Relaxed structures: HfTiN2

Films of HfTiN2 with (110) faces were cut to different thicknesses. Each has the bulk's composition, and bare surfaces. Indices refer to the conventional cell of the ordered crystal (P4/mmm). On the cubic axes of the simpler crystal in which Ti and Hf aren't told apart, (110) is of the type {100}. The in-plane lattice was held at the bulk's, and all atoms relaxed.

HfTiN2 (P4/mmm), relaxed in PBEsol (GPAW):
{"group": "P4/mmm", "cell": {"a": 3.104, "c": 4.372}, "sites": [["Hf", "1b", 0, 0, 0.5], ["N", "1a", 0, 0, 0], ["N", "1d", 0.5, 0.5, 0.5], ["Ti", "1c", 0.5, 0.5, 0]]}

The (110) surface of HfTiN2 (P4/mmm), 4.4 Å film, relaxed in PBEsol (GPAW):
8
Lattice="4.3726 0 0 0 4.3898 0 0 0 15.1891" pbc="T T F"
N 0 2.195 6.439
N 2.186 0 6.547
Hf 2.186 2.195 6.509
Ti 0 0 6.662
Ti 0 2.195 8.527
N 2.186 2.195 8.643
N 0 0 8.75
Hf 2.186 0 8.68

The (110) surface of HfTiN2 (P4/mmm), 6.6 Å film, relaxed in PBEsol (GPAW):
12
Lattice="4.3726 0 0 0 4.3898 0 0 0 17.3781" pbc="T T F"
N 2.186 0 6.408
N 0 2.195 6.437
Hf 2.186 2.195 6.575
Ti 0 0 6.693
N 0 0 8.689
Hf 2.186 0 8.689
Ti 0 2.195 8.689
N 2.186 2.195 8.689
Ti 0 0 10.685
Hf 2.186 2.195 10.803
N 0 2.195 10.941
N 2.186 0 10.97

The (110) surface of HfTiN2 (P4/mmm), 8.8 Å film, relaxed in PBEsol (GPAW):
16
Lattice="4.3726 0 0 0 4.3898 0 0 0 19.5672" pbc="T T F"
N 2.186 0 6.424
N 0 2.195 6.51
Hf 2.186 2.195 6.551
Ti 0 0 6.692
N 2.186 2.195 8.63
N 0 0 8.699
Hf 2.186 0 8.708
Ti 0 2.195 8.749
Ti 0 0 10.818
N 2.186 0 10.938
N 0 2.195 10.868
Hf 2.186 2.195 10.859
Ti 0 2.195 12.876
Hf 2.186 0 13.016
N 0 0 13.057
N 2.186 2.195 13.143

The (110) surface of HfTiN2 (P4/mmm), 10.9 Å film, relaxed in PBEsol (GPAW):
20
Lattice="4.3726 0 0 0 4.3898 0 0 0 21.7562" pbc="T T F"
N 2.186 0 6.434
N 0 2.195 6.462
Hf 2.186 2.195 6.55
Ti 0 0 6.685
N 0 0 8.725
Hf 2.186 0 8.699
Ti 0 2.195 8.694
N 2.186 2.195 8.654
Ti 0 0 10.878
N 2.186 0 10.878
N 0 2.195 10.878
Hf 2.186 2.195 10.878
N 0 0 13.032
Hf 2.186 0 13.057
Ti 0 2.195 13.062
N 2.186 2.195 13.102
Ti 0 0 15.071
Hf 2.186 2.195 15.206
N 2.186 0 15.322
N 0 2.195 15.294
